Relaxed structures: GeSi3O8

In GeSi3O8, every Ge atom was replaced by C, Sn or Hf. Each began in the structure of GeSi3O8, and the atoms and the lattice relaxed within its symmetry.

GeSi3O8 (P3m1), unstable to distortion according to a learned potential, relaxed in r2SCAN (VASP):
{"group": "P3m1", "cell": {"a": 5.321, "c": 8.712}, "sites": [["Ge", "1b", "1/3", "2/3", 0.4353], ["O", "1b", "1/3", "2/3", 0.2389], ["O", "1c", "2/3", "1/3", 0.7541], ["O", "3d", 0.5, 0, 0.9964], ["O", "3d", 0.505, 0.01, 0.5065], ["Si", "1b", "1/3", "2/3", 0.0546], ["Si", "1c", "2/3", "1/3", 0.5702], ["Si", "1c", "2/3", "1/3", 0.9381]]}

CSi3O8 (P3m1), unstable to distortion according to a learned potential, relaxed in r2SCAN (VASP):
{"group": "P3m1", "cell": {"a": 5.028, "c": 8.24}, "sites": [["C", "1b", "1/3", "2/3", 0.436], ["O", "1b", "1/3", "2/3", 0.2722], ["O", "1c", "2/3", "1/3", 0.7395], ["O", "3d", 0.0284, 0.5142, 0.4916], ["O", "3d", 0.5003, 0.0006, 0.0072], ["Si", "1b", "1/3", "2/3", 0.0786], ["Si", "1c", "2/3", "1/3", 0.5446], ["Si", "1c", "2/3", "1/3", 0.9328]]}

SnSi3O8 (P3m1), unstable to distortion according to a learned potential, relaxed in r2SCAN (VASP):
{"group": "P3m1", "cell": {"a": 5.423, "c": 9.12}, "sites": [["O", "1b", "1/3", "2/3", 0.2179], ["O", "1c", "2/3", "1/3", 0.7601], ["O", "3d", 0.5003, 0.0005, 0.9896], ["O", "3d", 0.5094, 0.0188, 0.5224], ["Si", "1b", "1/3", "2/3", 0.0409], ["Si", "1c", "2/3", "1/3", 0.5839], ["Si", "1c", "2/3", "1/3", 0.9352], ["Sn", "1b", "1/3", "2/3", 0.4261]]}

HfSi3O8 (P3m1), unstable to distortion according to a learned potential, relaxed in r2SCAN (VASP):
{"group": "P3m1", "cell": {"a": 5.423, "c": 9.239}, "sites": [["Hf", "1b", "1/3", "2/3", 0.427], ["O", "1b", "1/3", "2/3", 0.2153], ["O", "1c", "2/3", "1/3", 0.7617], ["O", "3d", 0.5001, 0.0003, 0.9877], ["O", "3d", 0.5101, 0.0202, 0.5227], ["Si", "1b", "1/3", "2/3", 0.0406], ["Si", "1c", "2/3", "1/3", 0.5887], ["Si", "1c", "2/3", "1/3", 0.9356]]}

HfSi3O8 (P3m1), held on the lattice of GeSi3O8, relaxed in r2SCAN (VASP):
{"group": "P3m1", "cell": {"a": 5.321, "c": 8.713}, "sites": [["Hf", "1b", "1/3", "2/3", 0.4269], ["O", "1b", "1/3", "2/3", 0.2134], ["O", "1c", "2/3", "1/3", 0.7634], ["O", "3d", 0.5002, 0.0004, 0.9881], ["O", "3d", 0.5099, 0.0197, 0.5233], ["Si", "1b", "1/3", "2/3", 0.0344], ["Si", "1c", "2/3", "1/3", 0.5867], ["Si", "1c", "2/3", "1/3", 0.9409]]}

HfSi3O8 (P3m1), held on the lattice of GeSi3O8, relaxed in PBEsol (VASP):
{"group": "P3m1", "cell": {"a": 5.34, "c": 8.743}, "sites": [["Hf", "1b", "1/3", "2/3", 0.427], ["O", "1b", "1/3", "2/3", 0.2141], ["O", "1c", "2/3", "1/3", 0.7632], ["O", "3d", 0.5002, 0.0004, 0.9884], ["O", "3d", 0.5095, 0.019, 0.5228], ["Si", "1b", "1/3", "2/3", 0.0349], ["Si", "1c", "2/3", "1/3", 0.5862], ["Si", "1c", "2/3", "1/3", 0.9411]]}
